Orthorhombic Mo3TiC4 from first principles

This crystal was derived from Nb3TiC4 (Cmmm) by replacing Nb by Mo.

Method
Structure relaxed by PBEsol in a DFT program. Relaxed separately: the hybrid HSE06 and the machine-learned potential MACE-MPA-0.

Computing times, on virtual CPUs of a shared AMD EPYC server
Method | k-points | One run
PBEsol | 7×7×12 | 28 s on 1 CPU
r2SCAN | 7×7×12 | 40 s on 1 CPU
HSE06 | 6×6×10 | 47 s on 4 CPUs
MACE-MPA-0 | n/a | under 1 s on 1 CPU
One run is the wall time to compute the 8-atom cell from scratch, at fixed geometry with those k-points, plus any analysis of its bands, orbitals and charges, which differs between methods.

A machine-learned potential finds that this structure, once disturbed, distorts and gains at least 15 meV per atom. PBEsol: This metal's phonons change too much with the k-mesh or smearing to give. The formation energy's elemental references include diamond-cubic C. HSE06 tends to make a metal's bands too wide and its moments too large, so a GGA is often nearer to measurement. The density of states is a broadened average over interpolated bands, and can be 20% or more from the value at the Fermi level itself.

Structure
The crystal is orthorhombic (Cmmm). Its primitive cell in POSCAR format:
Mo3TiC4
1.0
3.0538 -4.313 0
3.0538 4.313 0
0 0 3.0509
C Ti Mo
4 1 3
Direct
0.2464 0.2464 0.5
0.7536 0.7536 0.5
0.7514 0.2486 0
0.2486 0.7514 0
0 0 0
0.5 0.5 0
0 0.5 0.5
0.5 0 0.5

Stability
At 0 K, PBEsol finds no imaginary vibration at the zone centre, though HSE06 finds it unstable, with imaginary vibration at the zone centre (down to 98i cm⁻¹).

Properties
Property | PBEsol | HSE06 | MACE-MPA-0
Formation energy (eV/atom) | −0.242 | −0.182 | −0.174
Volume per atom (Å³) | 10.05 | 10.03 | 10.33
Bulk modulus (GPa) | 340 | n/a | 338
Density of states at E_F (states/eV per atom) | 0.50 | 0.41 | n/a
Shear modulus (GPa) | 202 | n/a | 160
Debye temperature from elasticity (K) | 773 | n/a | 696

It has no band gap in PBEsol, and the states at the Fermi level are mainly Mo d. It has none in HSE06 either.